Relaxed structures: CsKAgSb

One point defect at a time was put into CsKAgSb: K vacancy; Ag-on-K antisite; Cu interstitial. The perfect cell has 32 atoms. Its lattice was held, and the atoms relaxed.

CsKAgSb (Ama2), relaxed in PBEsol:
{"group": "Ama2", "cell": {"a": 6.473, "b": 8.334, "c": 10.99}, "sites": [["Ag", "4a", 0, 0, 0.3218], ["Cs", "4b", 0.25, 0.3488, 0.5005], ["K", "4b", 0.25, 0.3457, 0.1626], ["Sb", "4b", 0.25, 0.2457, 0.8345]]}

A neutral K vacancy in CsKAgSb (Ama2), 32-atom cell, spin-polarized, relaxed in PBEsol:
31
Lattice="-6.4731 8.3341 0 6.4731 8.3341 0 0 0 -10.9904" pbc="T T T"
Cs 1.618 7.202 -10.895
Cs -1.674 9.46 -10.875
Cs 4.911 9.46 -10.875
K 1.618 2.898 -9.154
K -1.607 5.43 -9.244
K 1.618 11.259 -9.162
K -1.63 13.764 -9.244
Sb -4.855 6.338 -7.823
Ag 0.008 0.108 -7.575
Ag -3.244 8.442 -7.575
Ag 0.05 8.399 -7.355
Ag 3.187 8.399 -7.355
Sb 1.618 6.235 -7.266
Sb -1.649 2.174 -7.218
Sb -1.587 10.508 -7.218
Cs -1.825 5.63 -5.493
Cs -1.412 13.964 -5.493
Cs 1.618 2.964 -5.372
Cs 1.618 11.424 -5.39
K 1.618 7.101 -3.714
K -1.769 9.497 -3.674
K 5.005 9.497 -3.674
Ag -2.904 4.006 -1.901
Ag 0.103 4.07 -1.922
Ag 3.134 4.07 -1.922
Ag -0.333 12.34 -1.901
Sb -1.397 6.232 -1.825
Sb 4.634 6.232 -1.825
Sb -4.855 10.251 -1.69
Sb 1.618 10.516 -1.75
Cs -4.855 6.769 -0.657

A neutral K vacancy in CsKAgSb (Ama2), 32-atom cell, spin-polarized, relaxed in r2SCAN:
31
Lattice="-6.6091 8.4534 0 6.6091 8.4534 0 0 0 -11.1327" pbc="T T T"
Cs 1.652 7.276 -11.057
Cs -1.694 9.595 -11.022
Cs 4.998 9.595 -11.022
K -1.635 5.489 -9.368
K -1.669 13.942 -9.368
K 1.652 11.412 -9.267
K 1.652 2.919 -9.244
Sb -4.957 6.457 -7.97
Ag 0.01 0.111 -7.683
Ag -3.315 8.564 -7.683
Ag 0.071 8.518 -7.452
Ag 3.234 8.518 -7.452
Sb 1.652 6.331 -7.367
Sb -1.688 2.169 -7.301
Sb -1.617 10.622 -7.301
Cs -1.86 5.732 -5.582
Cs -1.444 14.185 -5.582
Cs 1.652 11.612 -5.457
Cs 1.652 2.997 -5.43
K 1.652 7.203 -3.747
K -1.789 9.655 -3.682
K 5.093 9.655 -3.682
Ag -3.002 4.081 -1.925
Ag 0.107 4.132 -1.93
Ag 3.198 4.132 -1.93
Sb -1.431 6.293 -1.862
Sb 4.735 6.293 -1.862
Ag -0.303 12.534 -1.925
Sb 1.652 10.671 -1.77
Sb -4.957 10.428 -1.698
Cs -4.957 6.877 -0.71

A neutral Ag-on-K antisite in CsKAgSb (Ama2), 32-atom cell, relaxed in PBEsol:
32
Lattice="-6.4731 8.3341 0 6.4731 8.3341 0 0 0 -10.9904" pbc="T T T"
Cs -4.855 7.505 -10.636
K 1.618 10.953 -9.358
K 1.618 3.027 -9.19
K -1.669 5.512 -9.152
K -1.567 13.846 -9.152
Sb -1.642 2.206 -7.537
Ag -0.08 8.331 -7.533
Ag 3.317 8.331 -7.533
Sb -1.594 10.54 -7.537
Sb 1.618 6.281 -7.357
Ag -3.133 8.395 -7.233
Ag 6.37 8.395 -7.233
Sb -4.855 6.565 -6.36
Cs 1.618 2.978 -5.577
Cs 1.618 11.177 -5.489
Cs -1.612 5.306 -5.366
Cs -1.625 13.64 -5.366
K -2.259 9.173 -3.959
K 5.496 9.173 -3.959
K 1.618 7.137 -3.832
Ag 1.618 14.559 -3.412
Ag -0.407 4.363 -2.003
Ag 0.183 12.393 -2.01
Ag 3.053 12.393 -2.01
Ag -2.83 12.697 -2.003
Sb 1.618 10.129 -1.926
Sb 1.618 2.647 -1.792
Sb -2.147 6.387 -1.818
Sb -1.09 14.721 -1.818
Cs 1.618 6.839 -0.155
Cs -1.651 9.716 -0.228
Cs 4.888 9.716 -0.228

A neutral Cu interstitial in CsKAgSb (Ama2), 32-atom cell, relaxed in PBEsol:
33
Lattice="-6.4731 8.3341 0 6.4731 8.3341 0 0 0 -10.9904" pbc="T T T"
Cs -4.853 7.035 -10.751
Cs 1.668 7.035 -10.751
Cu -1.593 3.919 -10.495
K 1.684 3.004 -9.727
K 1.603 11.338 -9.727
K -1.593 13.997 -8.915
K -1.593 6.208 -8.525
Sb -1.593 2.709 -8.179
Ag -0.139 0.432 -7.668
Ag 3.427 8.767 -7.668
Sb -1.593 10.708 -7.713
Ag -3.364 8.74 -7.441
Ag 0.178 8.74 -7.441
Sb -5.015 6.721 -6.963
Sb 1.829 6.721 -6.963
Cs 1.572 3.107 -5.838
Cs 1.716 11.441 -5.838
Cs -1.593 13.682 -5.296
Cs -1.593 5.447 -5.036
K 4.88 9.369 -4.296
K -1.593 9.672 -4.208
K -4.936 6.845 -3.417
K 1.751 6.845 -3.417
Sb -4.861 10.059 -2.299
Sb 1.676 10.059 -2.299
Ag -3.362 12.245 -2.054
Ag 0.176 12.245 -2.054
Ag 0.081 3.85 -1.821
Ag 3.206 12.184 -1.821
Sb -1.593 14.162 -1.563
Sb -1.593 5.848 -1.198
Cs 4.88 9.208 -0.448
Cs -1.593 9.574 -0.308

A neutral Cu interstitial in CsKAgSb (Ama2), 32-atom cell, relaxed in r2SCAN:
33
Lattice="-6.6091 8.4534 0 6.6091 8.4534 0 0 0 -11.1327" pbc="T T T"
Cs -4.951 7.128 -10.892
Cs 1.699 7.128 -10.892
Cu -1.626 3.98 -10.607
K 1.712 3.031 -9.856
K 1.645 11.485 -9.856
K -1.626 14.194 -9.028
K -1.626 6.282 -8.622
Sb -1.626 2.741 -8.296
Ag -0.171 0.426 -7.764
Ag 3.528 8.88 -7.764
Sb -1.626 10.867 -7.824
Ag -3.372 8.849 -7.521
Ag 0.12 8.849 -7.521
Sb -5.107 6.867 -7.047
Sb 1.854 6.867 -7.047
Cs 1.601 3.138 -5.933
Cs 1.756 11.592 -5.933
Cs -1.626 13.9 -5.386
Cs -1.626 5.53 -5.092
K 4.983 9.499 -4.355
K -1.626 9.843 -4.262
K -5.05 6.954 -3.452
K 1.798 6.954 -3.452
Sb -4.965 10.216 -2.334
Sb 1.713 10.216 -2.334
Ag -3.455 12.426 -2.083
Ag 0.202 12.426 -2.083
Ag 0.106 3.91 -1.834
Ag 3.251 12.363 -1.834
Sb -1.626 14.322 -1.59
Sb -1.626 5.887 -1.196
Cs 4.983 9.331 -0.473
Cs -1.626 9.723 -0.33
